Relaxed structures: TiSi2O6

Shear strain was applied to TiSi2O6 between [001] and [010]. The strain is the decrease of the right angle between them, in hundredths of a radian. Indices refer to the conventional cell of the ordered crystal (C2). Only the atoms relaxed in the strained cells.

TiSi2O6 (C2), +1.8% shear strain between [001] and [010], relaxed in r2SCAN (VASP):
9
Lattice="-0.1224 -2.4568 -4.661 -0.0781 2.4547 -4.6611 5.6361 0.0507 -0.0164" pbc="T T T"
O 3.045 -0.375 -7.285
Si 3.573 1.147 -7.107
O 4.636 1.232 -5.884
O 1.117 -0.803 -5.507
Ti -0.095 0.216 -4.638
O 4.37 -0.819 -3.809
O 0.764 1.257 -3.425
Si 1.881 1.166 -2.249
O 2.372 -0.371 -2.111

TiSi2O6 (C2), +1.8% shear strain between [001] and [010], relaxed in PBEsol (Quantum ESPRESSO):
9
Lattice="-0.1339 -2.4743 -4.6837 -0.0894 2.4722 -4.6837 5.6674 0.051 -0.0034" pbc="T T T"
O 3.031 -0.351 -7.32
Si 3.578 1.164 -7.105
O 4.607 1.212 -5.848
O 1.063 -0.808 -5.582
Ti -0.107 0.201 -4.66
O 4.438 -0.826 -3.762
O 0.796 1.241 -3.491
Si 1.885 1.184 -2.285
O 2.396 -0.347 -2.113

TiSi2O6 (C2), +1.8% shear strain between [001] and [010], relaxed in LDA (SIESTA):
9
Lattice="-0.1022 -2.3398 -4.5134 -0.0597 2.3378 -4.5137 5.4135 0.0483 -0.0345" pbc="T T T"
O 3.085 -0.524 -7.065
Si 3.466 1.056 -6.972
O 4.595 1.323 -5.834
O 1.21 -0.754 -5.165
Ti 5.335 0.346 -4.525
O 4.078 -0.766 -3.886
O 0.641 1.336 -3.207
Si 1.805 1.072 -2.103
O 2.146 -0.518 -2.039

TiSi2O6 (C2), +3.6% shear strain between [001] and [010], relaxed in r2SCAN (VASP):
9
Lattice="-0.1445 -2.4578 -4.661 -0.056 2.4537 -4.6612 5.6361 0.1013 -0.0164" pbc="T T T"
O 3.037 -0.351 -7.312
Si 3.583 1.163 -7.113
O 4.614 1.243 -5.864
O 1.137 -0.771 -5.503
Ti -0.09 0.214 -4.614
O 4.4 -0.802 -3.791
O 0.753 1.291 -3.417
Si 1.89 1.2 -2.261
O 2.363 -0.343 -2.14

TiSi2O6 (C2), +3.6% shear strain between [001] and [010], relaxed in PBEsol (Quantum ESPRESSO):
9
Lattice="-0.1561 -2.4753 -4.6837 -0.0671 2.4712 -4.6838 5.6674 0.1021 -0.0034" pbc="T T T"
O 3.022 -0.327 -7.35
Si 3.588 1.179 -7.111
O 4.58 1.22 -5.825
O 1.084 -0.774 -5.578
Ti -0.102 0.197 -4.637
O 4.472 -0.81 -3.74
O 0.782 1.278 -3.484
Si 1.894 1.219 -2.298
O 2.388 -0.319 -2.145

TiSi2O6 (C2), +3.6% shear strain between [001] and [010], relaxed in LDA (SIESTA):
9
Lattice="-0.1234 -2.3408 -4.5133 -0.0384 2.3369 -4.5138 5.4135 0.0965 -0.0345" pbc="T T T"
O 3.076 -0.504 -7.086
Si 3.475 1.071 -6.978
O 4.583 1.34 -5.819
O 1.226 -0.725 -5.162
Ti 5.337 0.392 -4.501
O 4.099 -0.748 -3.877
O 0.636 1.366 -3.199
O 2.135 -0.491 -2.061
Si 1.815 1.103 -2.111

TiSi2O6 (C2), +5.4% shear strain between [001] and [010], relaxed in r2SCAN (VASP):
9
Lattice="-0.1666 -2.4588 -4.6609 -0.0339 2.4527 -4.6613 5.6361 0.152 -0.0164" pbc="T T T"
O 3.028 -0.327 -7.337
Si 3.593 1.179 -7.118
O 4.59 1.253 -5.841
O 1.154 -0.74 -5.503
Ti -0.086 0.21 -4.592
O 4.43 -0.782 -3.769
O 0.745 1.324 -3.413
Si 1.9 1.234 -2.274
O 2.354 -0.315 -2.169

TiSi2O6 (C2), +5.4% shear strain between [001] and [010], relaxed in PBEsol (Quantum ESPRESSO):
9
Lattice="-0.1784 -2.4763 -4.6837 -0.0449 2.4701 -4.6838 5.6674 0.1531 -0.0034" pbc="T T T"
O 3.013 -0.3 -7.377
Si 3.599 1.195 -7.116
O 4.553 1.226 -5.802
O 1.1 -0.742 -5.577
Ti -0.097 0.193 -4.614
O 4.506 -0.791 -3.715
O 0.772 1.311 -3.479
Si 1.904 1.254 -2.312
O 2.382 -0.289 -2.175

TiSi2O6 (C2), +5.4% shear strain between [001] and [010], relaxed in LDA (SIESTA):
9
Lattice="-0.1447 -2.3417 -4.5131 -0.0172 2.3359 -4.5139 5.4135 0.1448 -0.0345" pbc="T T T"
O 3.066 -0.483 -7.105
Si 3.485 1.087 -6.983
O 4.572 1.356 -5.805
O 1.24 -0.697 -5.161
Ti 5.339 0.438 -4.478
O 4.117 -0.727 -3.867
O 0.633 1.394 -3.194
O 2.125 -0.465 -2.082
Si 1.825 1.133 -2.119
